Relaxed structures: Zn3Ga2Si3N8

In Zn3Ga2Si3N8, one Zn atom in 6 (4-fold site) was replaced by Al, In or Sb. All runs used one cell of 32 atoms, in which the atoms and the lattice relaxed.

Zn3Ga2Si3N8 (Cmm2), relaxed in r2SCAN:
{"group": "Cmm2", "cell": {"a": 6.189, "b": 6.21, "c": 8.925}, "sites": [["Ga", "2a", 0, 0, 0.5032], ["Ga", "2a", 0, 0, 0.9975], ["N", "4d", 0.2328, 0.5, 0.1368], ["N", "4d", 0.2438, 0, 0.6174], ["N", "4e", 0, 0.2377, 0.3376], ["N", "4e", 0, 0.2694, 0.9077], ["Si", "2b", 0, 0.5, 0.0063], ["Si", "4c", 0.25, 0.25, 0.247], ["Zn", "2b", 0, 0.5, 0.5032], ["Zn", "4c", 0.25, 0.25, 0.7484]]}

Zn3Ga2Si3N8 (Cmm2), relaxed in PBEsol:
{"group": "Cmm2", "cell": {"a": 6.197, "b": 6.217, "c": 8.884}, "sites": [["Ga", "2b", 0, 0.5, 0.5042], ["Ga", "2b", 0, 0.5, 0.9974], ["N", "4d", 0.2329, 0, 0.1367], ["N", "4d", 0.2451, 0.5, 0.6179], ["N", "4e", 0, 0.2312, 0.906], ["N", "4e", 0, 0.2621, 0.3388], ["Si", "2a", 0, 0, 0.0057], ["Si", "4c", 0.25, 0.25, 0.2474], ["Zn", "2a", 0, 0, 0.502], ["Zn", "4c", 0.25, 0.25, 0.7485]]}

Al substituting for Zn (4-fold site) in Zn3Ga2Si3N8 (Cmm2), 1 in 6, spin-polarized, relaxed in r2SCAN:
32
Lattice="6.1889 0.0069 0 -0.007 -6.2103 0 -3.098 -3.1086 -8.8606" pbc="T T T"
Ga -0.008 -6.211 -8.838
Ga 3.092 -3.102 -8.838
N 3.092 -4.776 -8.028
N -0.008 -4.536 -8.028
N -0.097 -7.883 -7.944
N 3.174 -7.639 -7.944
Al -1.556 -7.765 -6.653
Zn -1.552 -4.659 -6.653
Zn 1.539 -7.761 -6.61
Zn 1.542 -4.656 -6.636
N -1.5 -6.292 -5.567
N -1.605 -3.027 -5.567
N 1.507 -6.203 -5.464
N 1.577 -3.109 -5.464
Ga -0.01 -6.225 -4.451
Zn 3.108 -6.207 -4.453
Zn -0.024 -3.105 -4.453
Ga 3.094 -3.087 -4.451
N -0.025 -4.734 -3.053
N 3.109 -4.578 -3.053
N 3.108 -1.624 -3.009
N -0.017 -1.477 -3.009
Si 1.542 -4.656 -2.231
Si 4.636 -4.653 -2.195
Si 1.545 -1.551 -2.194
Si 4.64 -1.547 -2.158
N 1.646 -6.194 -1.21
N 4.523 -6.172 -1.165
N 1.438 -3.118 -1.21
N 4.75 -3.133 -1.165
Si 3.069 -6.201 -0.038
Si 0.015 -3.111 -0.038

Al substituting for Zn (4-fold site) in Zn3Ga2Si3N8 (Cmm2), 1 in 6, spin-polarized, relaxed in PBEsol:
32
Lattice="6.1896 0.0065 0 -0.0065 -6.2106 0 -3.098 -3.1086 -8.843" pbc="T T T"
Ga -0.009 -6.211 -8.822
Ga 3.094 -3.102 -8.822
N 3.092 -4.772 -7.999
N -0.007 -4.54 -7.999
N -0.092 -7.88 -7.921
N 3.17 -7.644 -7.921
Al -1.556 -7.765 -6.634
Zn 1.539 -7.762 -6.6
Zn -1.552 -4.66 -6.639
Zn 1.543 -4.656 -6.623
N -1.508 -6.284 -5.551
N -1.597 -3.035 -5.551
N 1.515 -6.204 -5.46
N 1.57 -3.108 -5.46
Ga -0.007 -6.224 -4.448
Zn 3.106 -6.211 -4.436
Zn -0.021 -3.102 -4.436
Ga 3.092 -3.089 -4.448
N -0.023 -4.731 -3.057
N 3.108 -4.582 -3.057
N 3.109 -1.623 -3.013
N -0.017 -1.48 -3.013
Si 1.543 -4.656 -2.228
Si 4.637 -4.653 -2.194
Si 1.546 -1.551 -2.191
Si 4.641 -1.548 -2.154
N 1.645 -6.194 -1.208
N 4.526 -6.174 -1.164
N 1.44 -3.118 -1.208
N 4.748 -3.132 -1.164
Si 3.071 -6.202 -0.036
Si 0.014 -3.111 -0.036

In substituting for Zn (4-fold site) in Zn3Ga2Si3N8 (Cmm2), 1 in 6, relaxed in r2SCAN:
32
Lattice="6.2454 0.0041 0 -0.0041 -6.2173 0 -3.1248 -3.1107 -9.0232" pbc="T T T"
N 0.034 -7.882 -8.231
N 3.078 -7.659 -8.231
N 3.121 -4.79 -8.181
N -0.004 -4.534 -8.181
Zn 1.556 -7.771 -6.757
Zn -1.564 -4.664 -6.771
Zn 1.558 -4.662 -6.762
In -1.566 -7.773 -6.746
N 1.503 -6.218 -5.581
N 1.613 -3.106 -5.581
N -1.536 -6.142 -5.477
N -1.593 -3.186 -5.477
Ga 0.026 -6.193 -4.485
Zn 3.069 -6.2 -4.483
Zn 0.048 -3.124 -4.483
Ga 3.09 -3.13 -4.485
N 0.005 -4.738 -3.054
N 3.111 -4.586 -3.054
N 3.116 -1.631 -3.072
N 0.004 -1.475 -3.072
Si 4.681 -4.66 -2.253
Si 4.683 -1.551 -2.269
Si 1.558 -4.662 -2.229
Si 1.56 -1.553 -2.249
N 1.668 -6.219 -1.223
N 4.566 -6.221 -1.239
N 1.449 -3.104 -1.223
N 4.796 -3.099 -1.239
Si 3.125 -6.229 -0.087
Si -0.009 -3.095 -0.087
Ga 3.143 -3.077 -0.031
Ga 6.223 -0.025 -0.031

In substituting for Zn (4-fold site) in Zn3Ga2Si3N8 (Cmm2), 1 in 6, relaxed in PBEsol:
32
Lattice="6.2487 0.0043 0 -0.0043 -6.2201 0 -3.1265 -3.1122 -8.9868" pbc="T T T"
N 0.038 -7.881 -8.185
N 3.075 -7.667 -8.185
N 3.122 -4.787 -8.131
N -0.004 -4.541 -8.131
In -1.568 -7.776 -6.715
Zn 1.557 -7.774 -6.73
Zn -1.565 -4.666 -6.748
Zn 1.559 -4.664 -6.736
N 1.515 -6.22 -5.564
N 1.603 -3.108 -5.564
N -1.542 -6.139 -5.457
N -1.588 -3.193 -5.457
Ga 0.029 -6.195 -4.475
Zn 3.072 -6.205 -4.457
Zn 0.046 -3.123 -4.457
Ga 3.088 -3.133 -4.475
N 0.005 -4.737 -3.052
N 3.113 -4.591 -3.052
N 3.118 -1.63 -3.072
N 0.004 -1.478 -3.072
Si 4.685 -1.552 -2.263
Si 1.559 -4.664 -2.222
Si 4.683 -4.662 -2.246
Si 1.561 -1.554 -2.243
N 1.668 -6.223 -1.216
N 4.569 -6.224 -1.234
N 1.45 -3.105 -1.216
N 4.797 -3.1 -1.234
Si 3.127 -6.233 -0.081
Si -0.009 -3.095 -0.081
Ga 3.143 -3.078 -0.032
Ga 6.228 -0.026 -0.032

Sb substituting for Zn (4-fold site) in Zn3Ga2Si3N8 (Cmm2), 1 in 6, spin-polarized, relaxed in r2SCAN:
32
Lattice="6.1986 -0.0068 0 0.0067 -6.22 0 -3.096 -3.1066 -9.2305" pbc="T T T"
N 0.159 -7.879 -8.677
N 2.957 -7.674 -8.677
N 3.117 -4.813 -8.381
N -0.007 -4.52 -8.381
Zn 1.558 -7.777 -6.966
Zn -1.545 -4.663 -6.878
Zn 1.555 -4.667 -6.941
Sb -1.541 -7.773 -6.618
N 1.486 -6.211 -5.727
N 1.623 -3.123 -5.727
N -1.543 -6.078 -5.425
N -1.546 -3.248 -5.425
Zn 2.979 -6.182 -4.539
Ga 0.076 -6.148 -4.547
Zn 0.13 -3.151 -4.539
Ga 3.033 -3.185 -4.547
N 3.075 -1.637 -3.178
N 0.027 -1.477 -3.178
N 0.028 -4.734 -3.043
N 3.081 -4.6 -3.043
Si 4.651 -1.56 -2.374
Si 1.551 -1.557 -2.311
Si 1.555 -4.667 -2.189
Si 4.654 -4.67 -2.213
N 4.557 -6.312 -1.354
N 4.751 -3.028 -1.354
N 1.664 -6.273 -1.289
N 1.446 -3.061 -1.289
Si 3.133 -6.249 -0.154
Si -0.024 -3.084 -0.154
Ga 3.113 -3.062 -0.054
Ga -0.011 -0.052 -0.054

Sb substituting for Zn (4-fold site) in Zn3Ga2Si3N8 (Cmm2), 1 in 6, spin-polarized, relaxed in PBEsol (doubtful):
32
Lattice="6.1998 -0.0095 0 0.0095 -6.2133 0 -3.0952 -3.1019 -9.1787" pbc="T T T"
N 0.15 -7.873 -8.54
N 2.974 -7.665 -8.54
N 3.118 -4.8 -8.312
N -0.003 -4.525 -8.312
Zn 1.562 -7.769 -6.906
Zn -1.543 -4.658 -6.866
Zn 1.557 -4.662 -6.907
Sb -1.538 -7.764 -6.655
N 1.503 -6.203 -5.7
N 1.612 -3.121 -5.7
N -1.541 -6.081 -5.444
N -1.545 -3.234 -5.444
Zn 2.998 -6.185 -4.512
Ga 0.074 -6.144 -4.533
Ga 3.04 -3.181 -4.533
Zn 0.116 -3.139 -4.512
N 3.08 -1.634 -3.175
N 0.025 -1.477 -3.175
N 0.027 -4.725 -3.057
N 3.088 -4.6 -3.057
Si 4.652 -1.56 -2.36
Si 1.552 -1.556 -2.302
Si 1.557 -4.662 -2.195
Si 4.657 -4.667 -2.217
N 1.666 -6.257 -1.267
N 4.561 -6.296 -1.325
N 1.448 -3.068 -1.267
N 4.753 -3.038 -1.325
Si 3.137 -6.244 -0.133
Si -0.023 -3.081 -0.133
Ga 3.119 -3.067 -0.046
Ga -0.015 -0.044 -0.046
